Relaxed structures: Bi4SeTe5

In Bi4SeTe5, every Bi atom was replaced by P or Sb. Each began in the structure of Bi4SeTe5, and the atoms and the lattice relaxed within its symmetry.

Bi4SeTe5 (C2/m), relaxed in HSE06 (our DFT code):
{"group": "C2/m", "cell": {"a": 19.434, "b": 4.37, "c": 8.654, "beta": 102.41}, "sites": [["Bi", "4i", 0.0145, 0.5, 0.7541], ["Bi", "4i", 0.1721, 0, 0.5739], ["Se", "2c", 0, 0, 0.5], ["Te", "2a", 0, 0, 0], ["Te", "4i", 0.1644, 0.5, 0.8325], ["Te", "4i", 0.1732, 0.5, 0.3168]]}

Bi4SeTe5 (C2/m), relaxed in LDA (CP2K):
{"group": "C2/m", "cell": {"a": 19.016, "b": 4.323, "c": 8.432, "beta": 104.93}, "sites": [["Bi", "4i", 0.0171, 0.5, 0.7558], ["Bi", "4i", 0.1715, 0, 0.5771], ["Se", "2c", 0, 0, 0.5], ["Te", "2a", 0, 0, 0], ["Te", "4i", 0.1674, 0.5, 0.3098], ["Te", "4i", 0.1735, 0.5, 0.8499]]}

P4SeTe5 (C2/m), unstable to distortion according to a learned potential, relaxed in PBEsol (our DFT code):
{"group": "C2/m", "cell": {"a": 17.016, "b": 3.715, "c": 7.861, "beta": 102.88}, "sites": [["P", "4i", 0.0154, 0.5, 0.7513], ["P", "4i", 0.1711, 0, 0.5709], ["Se", "2c", 0, 0, 0.5], ["Te", "2a", 0, 0, 0], ["Te", "4i", 0.1677, 0.5, 0.8311], ["Te", "4i", 0.1734, 0.5, 0.3176]]}

P4SeTe5 (C2/m), unstable to distortion according to a learned potential, relaxed in HSE06 (our DFT code):
{"group": "C2/m", "cell": {"a": 17.879, "b": 3.791, "c": 7.763, "beta": 100.75}, "sites": [["P", "4i", 0.0185, 0.5, 0.7491], ["P", "4i", 0.1751, 0, 0.5734], ["Se", "2c", 0, 0, 0.5], ["Te", "2a", 0, 0, 0], ["Te", "4i", 0.1601, 0.5, 0.8225], ["Te", "4i", 0.1835, 0.5, 0.3186]]}

P4SeTe5 (C2/m), unstable to distortion according to a learned potential, relaxed in LDA (CP2K):
{"group": "C2/m", "cell": {"a": 17.059, "b": 3.751, "c": 7.79, "beta": 103.12}, "sites": [["P", "4i", 0.0153, 0.5, 0.7502], ["P", "4i", 0.1708, 0, 0.5709], ["Se", "2c", 0, 0, 0.5], ["Te", "2a", 0, 0, 0], ["Te", "4i", 0.1675, 0.5, 0.8323], ["Te", "4i", 0.173, 0.5, 0.3164]]}

Sb4SeTe5 (C2/m), relaxed in r2SCAN (our DFT code):
{"group": "C2/m", "cell": {"a": 19.255, "b": 4.285, "c": 8.435, "beta": 102.41}, "sites": [["Sb", "4i", 0.0155, 0.5, 0.7534], ["Sb", "4i", 0.1712, 0, 0.5697], ["Se", "2c", 0, 0, 0.5], ["Te", "2a", 0, 0, 0], ["Te", "4i", 0.1636, 0.5, 0.831], ["Te", "4i", 0.1776, 0.5, 0.3127]]}

Sb4SeTe5 (C2/m), relaxed in PBEsol (our DFT code):
{"group": "C2/m", "cell": {"a": 18.66, "b": 4.23, "c": 8.281, "beta": 103.81}, "sites": [["Sb", "4i", 0.0151, 0.5, 0.754], ["Sb", "4i", 0.1708, 0, 0.5742], ["Se", "2c", 0, 0, 0.5], ["Te", "2a", 0, 0, 0], ["Te", "4i", 0.1703, 0.5, 0.8436], ["Te", "4i", 0.1707, 0.5, 0.3085]]}

Sb4SeTe5 (C2/m), relaxed in HSE06 (our DFT code):
{"group": "C2/m", "cell": {"a": 19.204, "b": 4.263, "c": 8.408, "beta": 101.66}, "sites": [["Sb", "4i", 0.0145, 0.5, 0.7518], ["Sb", "4i", 0.171, 0, 0.5678], ["Se", "2c", 0, 0, 0.5], ["Te", "2a", 0, 0, 0], ["Te", "4i", 0.1616, 0.5, 0.8271], ["Te", "4i", 0.1795, 0.5, 0.3126]]}

Sb4SeTe5 (C2/m), relaxed in LDA (CP2K):
{"group": "C2/m", "cell": {"a": 18.674, "b": 4.201, "c": 8.276, "beta": 104.78}, "sites": [["Sb", "4i", 0.0166, 0.5, 0.7549], ["Sb", "4i", 0.1708, 0, 0.5744], ["Se", "2c", 0, 0, 0.5], ["Te", "2a", 0, 0, 0], ["Te", "4i", 0.1698, 0.5, 0.308], ["Te", "4i", 0.1724, 0.5, 0.8468]]}
